Relaxed structures: KFeTe2

In strained KFeTe2, one Fe atom in 8 was replaced by Co, Ni or Cd. All runs used one cell of 32 atoms, in which the atoms and the lattice normal to the strained plane relaxed.

KFeTe2 (C2/c), under +3% of biaxial strain in the (010) plane, spin-polarized, relaxed in PBE:
{"group": "C2/c", "cell": {"a": 8.035, "b": 12.446, "c": 6.11, "beta": 113.03}, "sites": [["Fe", "4e", 0, 0.0028, 0.25], ["K", "4e", 0, 0.3676, 0.75], ["Te", "8f", 0.198, 0.1162, 0.6051]]}

Co substituting for Fe in KFeTe2 (C2/c), under +3% of biaxial strain in the (010) plane, 1 in 8, spin-polarized, relaxed in PBE:
32
Lattice="-0.5704 -8.5061 6.1637 -0.5704 -8.5061 -6.1637 10.2433 -5.671 0" pbc="T T T"
Te 7.166 -11.901 -4.733
Te 0.799 -7.947 -4.733
K 3.982 -9.924 -4.497
K 2.297 -15.582 -1.651
K 0.04 -9.917 -1.635
K 7.924 -9.93 -1.635
Te 5.462 -17.601 -1.433
Te 7.071 -13.68 -1.417
Te -0.896 -13.645 -1.437
Te 3.197 -11.878 -1.387
Te 4.768 -7.97 -1.387
Te 0.894 -6.168 -1.417
Fe 8.534 -21.266 0.012
Fe 7.407 -18.457 -0.021
Fe 6.274 -15.65 0.017
Fe 5.132 -12.804 -0.007
Co 3.982 -9.924 0.007
Fe 2.833 -7.044 -0.007
Fe 1.691 -4.198 0.017
Fe 0.558 -1.391 -0.021
Te 8.221 -16.504 1.424
Te 4.339 -14.773 1.434
Te 5.893 -10.8 1.388
Te 2.071 -9.048 1.388
Te 9.987 -9.015 1.424
Te 3.625 -5.075 1.434
K 9.104 -12.759 1.625
K 1.177 -12.743 1.639
K 6.787 -7.105 1.639
K 5.097 -12.772 4.512
Te 8.29 -14.709 4.726
Te 1.933 -10.753 4.731

Ni substituting for Fe in KFeTe2 (C2/c), under +3% of biaxial strain in the (010) plane, 1 in 8, spin-polarized, relaxed in PBE:
32
Lattice="-0.5704 -8.5061 6.1583 -0.5704 -8.5061 -6.1583 10.2433 -5.671 0" pbc="T T T"
Te 7.167 -11.876 -4.712
Te 0.798 -7.971 -4.712
K 3.982 -9.924 -4.533
K 2.294 -15.606 -1.627
K 0.059 -9.935 -1.632
K 7.905 -9.912 -1.632
Te 5.479 -17.569 -1.449
Te -0.889 -13.659 -1.441
Te 7.088 -13.687 -1.411
Te 3.262 -11.881 -1.44
Te 4.703 -7.967 -1.44
Te 0.876 -6.161 -1.411
Fe 8.534 -21.266 0.036
Fe 7.415 -18.45 -0.034
Fe 6.287 -15.64 0.047
Fe 5.151 -12.803 -0.025
Ni 3.982 -9.924 0.007
Fe 2.814 -7.044 -0.025
Fe 1.678 -4.208 0.047
Fe 0.55 -1.398 -0.034
Te 8.235 -16.513 1.44
Te 5.868 -10.805 1.392
Te 2.097 -9.043 1.392
Te 9.973 -9.006 1.44
Te 4.351 -14.741 1.467
Te 3.614 -5.107 1.467
K 1.186 -12.759 1.615
K 9.104 -12.759 1.634
K 6.779 -7.088 1.615
K 5.1 -12.748 4.532
Te 8.283 -14.695 4.717
Te 1.915 -10.785 4.71

Cd substituting for Fe in KFeTe2 (C2/c), under +3% of biaxial strain in the (010) plane, 1 in 8, spin-polarized, relaxed in PBE:
32
Lattice="-0.5704 -8.5061 6.2143 -0.5704 -8.5061 -6.2143 10.2433 -5.671 0" pbc="T T T"
Te 7.155 -11.941 -4.757
Te 0.81 -7.907 -4.757
K 3.982 -9.924 -4.494
K 2.227 -15.645 -1.68
K 0.106 -9.95 -1.617
K 7.858 -9.898 -1.617
Te 7.157 -13.807 -1.458
Te 3.211 -12.175 -1.509
Te 4.754 -7.673 -1.509
Te 0.807 -6.041 -1.458
Te 9.317 -19.321 -1.419
Te 5.465 -17.644 -1.437
Fe 5.237 -12.928 -0.051
Fe 2.728 -6.92 -0.051
Fe 8.534 -21.266 0.031
Fe 7.382 -18.493 0.013
Fe 6.295 -15.724 0.008
Fe 1.67 -4.124 0.008
Fe 0.582 -1.354 0.013
Cd 3.982 -9.924 0.06
Te 4.36 -14.833 1.389
Te 3.605 -5.015 1.389
Te 8.188 -16.557 1.474
Te 6.163 -10.997 1.472
Te 10.02 -8.962 1.474
Te 1.802 -8.851 1.472
K 1.178 -12.711 1.623
K 6.787 -7.137 1.623
K 9.104 -12.759 1.656
K 5.167 -12.709 4.535
Te 8.321 -14.704 4.795
Te 1.929 -10.71 4.778
